Relaxed structures: Pt3Pd7

In Pt3Pd7, one Pd atom in 21 (site 1 of 4) was replaced by Cu or Ag. All runs used one cell of 30 atoms, in which the atoms and the lattice relaxed.

Cu substituting for Pd (site 1 of 4) in Pt3Pd7 (P-1), 1 in 21, relaxed in r2SCAN:
{"group": "P-1", "cell": {"a": 6.761, "b": 7.308, "c": 9.572, "alpha": 83.66, "beta": 89.85, "gamma": 72.0}, "sites": [["Cu", "1a", 0, 0, 0], ["Pd", "2i", 0.0609, 0.8023, 0.2627], ["Pd", "2i", 0.0678, 0.8018, 0.7717], ["Pd", "2i", 0.1326, 0.6018, 0.5333], ["Pd", "2i", 0.2036, 0.4011, 0.8002], ["Pd", "2i", 0.2656, 0.195, 0.0644], ["Pd", "2i", 0.2681, 0.202, 0.5671], ["Pd", "2i", 0.33, 0.9995, 0.3344], ["Pd", "2i", 0.3937, 0.8003, 0.099], ["Pd", "2i", 0.3995, 0.8003, 0.6023], ["Pd", "2i", 0.4701, 0.5995, 0.8674], ["Pt", "1b", 0, 0, 0.5], ["Pt", "2i", 0.1295, 0.6025, 0.0334], ["Pt", "2i", 0.1983, 0.3984, 0.2982], ["Pt", "2i", 0.3347, 0.9999, 0.8346], ["Pt", "2i", 0.4616, 0.6014, 0.3669]]}

Cu substituting for Pd (site 1 of 4) in Pt3Pd7 (P-1), 1 in 21, relaxed in PBEsol:
{"group": "P-1", "cell": {"a": 6.712, "b": 7.256, "c": 9.497, "alpha": 83.71, "beta": 89.94, "gamma": 72.0}, "sites": [["Cu", "1a", 0, 0, 0], ["Pd", "2i", 0.0627, 0.802, 0.263], ["Pd", "2i", 0.0675, 0.8019, 0.7707], ["Pd", "2i", 0.133, 0.6012, 0.5333], ["Pd", "2i", 0.2023, 0.4008, 0.8003], ["Pd", "2i", 0.2652, 0.196, 0.0649], ["Pd", "2i", 0.2673, 0.2013, 0.5673], ["Pd", "2i", 0.331, 0.9997, 0.3342], ["Pd", "2i", 0.395, 0.8008, 0.0988], ["Pd", "2i", 0.3997, 0.8, 0.6018], ["Pd", "2i", 0.4691, 0.5996, 0.8673], ["Pt", "1b", 0, 0, 0.5], ["Pt", "2i", 0.1305, 0.6024, 0.0332], ["Pt", "2i", 0.1987, 0.3987, 0.2986], ["Pt", "2i", 0.3341, 0.9999, 0.8345], ["Pt", "2i", 0.463, 0.6014, 0.3666]]}

Ag substituting for Pd (site 1 of 4) in Pt3Pd7 (P-1), 1 in 21, relaxed in r2SCAN:
{"group": "P-1", "cell": {"a": 6.783, "b": 7.341, "c": 9.602, "alpha": 83.72, "beta": 89.9, "gamma": 71.97}, "sites": [["Ag", "1a", 0, 0, 0], ["Pd", "2i", 0.063, 0.7996, 0.2673], ["Pd", "2i", 0.0678, 0.7976, 0.7678], ["Pd", "2i", 0.1329, 0.6002, 0.5335], ["Pd", "2i", 0.2006, 0.3996, 0.7994], ["Pd", "2i", 0.2684, 0.2018, 0.5659], ["Pd", "2i", 0.2696, 0.1966, 0.0652], ["Pd", "2i", 0.3294, 0.9995, 0.3344], ["Pd", "2i", 0.3987, 0.8005, 0.6011], ["Pd", "2i", 0.3995, 0.7964, 0.1007], ["Pd", "2i", 0.4662, 0.6004, 0.8666], ["Pt", "1b", 0, 0, 0.5], ["Pt", "2i", 0.133, 0.5956, 0.0344], ["Pt", "2i", 0.2013, 0.398, 0.2991], ["Pt", "2i", 0.3384, 0, 0.8307], ["Pt", "2i", 0.4635, 0.6007, 0.3675]]}

Ag substituting for Pd (site 1 of 4) in Pt3Pd7 (P-1), 1 in 21, relaxed in PBEsol:
{"group": "P-1", "cell": {"a": 6.734, "b": 7.286, "c": 9.523, "alpha": 96.23, "beta": 90.03, "gamma": 108.01}, "sites": [["Ag", "1a", 0, 0, 0], ["Pd", "2i", 0.0646, 0.2007, 0.2672], ["Pd", "2i", 0.0677, 0.2018, 0.767], ["Pd", "2i", 0.1333, 0.4002, 0.5334], ["Pd", "2i", 0.1998, 0.6004, 0.7996], ["Pd", "2i", 0.2675, 0.7989, 0.5662], ["Pd", "2i", 0.2688, 0.8023, 0.0658], ["Pd", "2i", 0.3304, 0.0003, 0.3342], ["Pd", "2i", 0.3992, 0.1999, 0.6006], ["Pd", "2i", 0.4005, 0.2026, 0.1003], ["Pd", "2i", 0.4659, 0.3998, 0.8665], ["Pt", "1b", 0, 0, 0.5], ["Pt", "2i", 0.1336, 0.4038, 0.034], ["Pt", "2i", 0.2012, 0.6017, 0.2995], ["Pt", "2i", 0.3375, 0.0001, 0.8311], ["Pt", "2i", 0.4647, 0.3992, 0.3671]]}
